Relaxed structures: Pb2HfNbO6

A uniaxial stress strained Pb2HfNbO6 along [001]. Positive strain is tensile. The atoms and the rest of the lattice relaxed, so that the only stress is the imposed one.

Pb2HfNbO6 (P4/mmm), -1% uniaxial strain along [001], relaxed in PBEsol:
{"group": "P4/mmm", "cell": {"a": 4.089, "c": 8.087}, "sites": [["Hf", "1a", 0, 0, 0], ["Nb", "1b", 0, 0, 0.5], ["O", "2e", 0, 0.5, 0.5], ["O", "2f", 0, 0.5, 0], ["O", "2g", 0, 0, 0.2549], ["Pb", "2h", 0.5, 0.5, 0.2489]]}

Pb2HfNbO6 (P4/mmm), -0.5% uniaxial strain along [001], relaxed in PBEsol:
{"group": "P4/mmm", "cell": {"a": 4.084, "c": 8.128}, "sites": [["Hf", "1a", 0, 0, 0], ["Nb", "1b", 0, 0, 0.5], ["O", "2e", 0, 0.5, 0.5], ["O", "2f", 0, 0.5, 0], ["O", "2g", 0, 0, 0.2548], ["Pb", "2h", 0.5, 0.5, 0.2486]]}

Pb2HfNbO6 (P4/mmm), +0.5% uniaxial strain along [001], relaxed in PBEsol:
{"group": "P4/mmm", "cell": {"a": 4.074, "c": 8.21}, "sites": [["Hf", "1a", 0, 0, 0], ["Nb", "1b", 0, 0, 0.5], ["O", "2e", 0, 0.5, 0.5], ["O", "2f", 0, 0.5, 0], ["O", "2g", 0, 0, 0.2547], ["Pb", "2h", 0.5, 0.5, 0.2483]]}

Pb2HfNbO6 (P4/mmm), +1% uniaxial strain along [001], relaxed in PBEsol:
{"group": "P4/mmm", "cell": {"a": 4.069, "c": 8.251}, "sites": [["Hf", "1a", 0, 0, 0], ["Nb", "1b", 0, 0, 0.5], ["O", "2e", 0, 0.5, 0.5], ["O", "2f", 0, 0.5, 0], ["O", "2g", 0, 0, 0.2547], ["Pb", "2h", 0.5, 0.5, 0.2482]]}

Pb2HfNbO6 (P4/mmm), +1% uniaxial strain along [001], other dimensions held, relaxed in PBEsol:
{"group": "P4/mmm", "cell": {"a": 4.079, "c": 8.251}, "sites": [["Hf", "1a", 0, 0, 0], ["Nb", "1b", 0, 0, 0.5], ["O", "2e", 0, 0.5, 0.5], ["O", "2f", 0, 0.5, 0], ["O", "2g", 0, 0, 0.2547], ["Pb", "2h", 0.5, 0.5, 0.2483]]}
